Relaxed structures: TaW6

Films of TaW6 with (001) faces were cut to different thicknesses. Each has the bulk's composition, and bare surfaces. Indices refer to the conventional cell of the ordered crystal (C2/m). On the cubic axes of the simpler crystal in which Ta and W aren't told apart, (001) is of the type {310}. The in-plane lattice was held at the bulk's, and all atoms relaxed.

The (001) surface of TaW6 (C2/m), 21.0 Å film, relaxed in PBEsol (VASP):
21
Lattice="3.1711 0 0 -1.5856 5.0159 0 0 0 33.0355" pbc="T T F"
W 0 1.937 6.682
W 1.586 0.042 7.458
W 1.586 3.031 8.458
Ta 0 0.991 9.508
W 0 3.981 10.517
W 1.586 2.016 11.524
W 1.586 5.014 12.51
W 0 3.004 13.503
W 1.586 0.99 14.488
W 1.586 4.031 15.501
Ta 0 2.009 16.518
W 0 5.003 17.534
W 1.586 3.028 18.547
W 0 1.014 19.532
W 0 4.021 20.526
W 1.586 2.003 21.511
W 0 0.037 22.519
Ta 0 3.028 23.527
W 1.586 0.987 24.577
W 1.586 3.976 25.578
W 0 2.081 26.354
